Relaxed structures: NaLi3C4

In NaLi3C4, one C atom in 16 (3-fold site) was replaced by B, N or P. All runs used one cell of 32 atoms, in which the atoms and the lattice relaxed.

P substituting for C (3-fold site) in NaLi3C4 (Pmm2), 1 in 16, spin-polarized, relaxed in PBE (VASP):
32
Lattice="0 0 -7.7301 6.3322 -5.142 3.8651 -5.8033 -4.5405 3.8651" pbc="T T T"
C -0.225 -4.214 -3.865
Na 1.619 -2.603 -3.865
Li -1.439 -2.345 -3.865
Li -1.332 -4.649 -1.992
C 3.512 -6.798 -1.931
C -2.53 -6.486 -1.925
Li 2.037 -5.085 -1.906
Li 4.632 -4.908 -1.948
C 3.238 -3.206 -1.911
C -2.773 -2.916 -1.914
Li -3.876 -4.761 -1.736
C -0.155 -8.771 0
Na 1.887 -7.426 0
Li -1.188 -6.968 0
C 0.691 -5.192 0
C -5.379 -4.861 0
C -0.314 -4.432 0
Na 1.651 -2.79 0
Li -1.557 -2.632 0
P 0.13 -0.517 0
Li -3.876 -4.761 1.736
C 3.512 -6.798 1.931
C -2.53 -6.486 1.925
Li 2.037 -5.085 1.906
Li 4.632 -4.908 1.948
C 3.238 -3.206 1.911
C -2.773 -2.916 1.914
Li -1.332 -4.649 1.992
C 0.001 -9.175 3.865
Na 1.815 -7.397 3.865
Li -1.2 -7.277 3.865
C 0.507 -5.241 3.865
